Computed properties of YGaGe2 (P4/mmm)

This crystal was derived from YGaAl2 (P4/mmm) by replacing Al by Ge.

Structure relaxed by r2SCAN in our DFT code. Relaxed separately: the hybrid HSE06 (our DFT code).

Computing times, on virtual CPUs of a shared Intel Xeon server
Method | k-points | One run
r2SCAN (our DFT code) | 9×9×9 | 47 s on 1 CPU
r2SCAN (VASP) | 9×9×9 | not given
r2SCAN+rVV10 (VASP) | 9×9×9 | not given
MS-B86bl (VASP) | 9×9×9 | not given
HSE06 (our DFT code) | 7×7×7 | 76 s on 2 CPUs
One run is the wall time to compute the 4-atom cell from scratch, at fixed geometry with those k-points, plus any analysis of its bands, orbitals and charges, which differs between methods.

A machine-learned potential finds that this structure, once disturbed, distorts and gains at least 19 meV per atom. The plasma energy is the unscreened one, from the bands' slopes on the Fermi surface, which was sampled on a fine grid of its own, and not on the k-mesh. It is not the plasmon's energy, which is shifted by transitions between bands. Among metals that have been measured, Drude fits to optical data mostly come within 10% of such values for simple and noble metals. They are up to about 40% lower for transition metals and their compounds, and lower still for strongly correlated ones. The mean over directions is a root mean square. The product ρλ of resistivity and mean free path follows from the Fermi surface alone, which was sampled on a fine grid of its own, and not on the k-mesh. It assumes one mean free path λ for all electrons, and gives neither ρ nor λ by itself. The smaller it is, the less resistivity a thin film's or wire's surfaces add. As a guide to real films it is rough: among metals that have been measured, fits to resistivity against thickness match it for some, and are larger for most, at times tenfold. The mean over directions is a harmonic one. HSE06 tends to make a metal's bands too wide and its moments too large, so a GGA is often nearer to measurement.

The crystal is tetragonal (P4/mmm). Its primitive cell in POSCAR format:
YGaGe2
1.0
4.3122 0 0
0 4.3122 0
0 0 4.2237
Ge Ga Y
2 1 1
Direct
0 0.5 0.5
0.5 0 0.5
0.5 0.5 0
0 0 0

Property | Method and value
Formation energy (eV/atom) | r2SCAN gives −0.436, HSE06 gives −0.462
Volume per atom (Å³) | r2SCAN gives 19.63, HSE06 gives 19.65
Drude plasma energy (mean over directions), in eV | r2SCAN gives 7.69
Resistivity times mean free path, ρλ (mean over directions), in 10⁻¹⁶ Ω m² | r2SCAN gives 9.5

It has no band gap in r2SCAN, and the states at the Fermi level are mainly Ge p and Y d. It has none in HSE06 either.

At 0 K, PBEsol in our DFT code finds no imaginary vibration at the zone centre, though the machine-learned potential MACE-MPA-0 finds it unstable, with imaginary vibration at the zone centre (down to 44i cm⁻¹).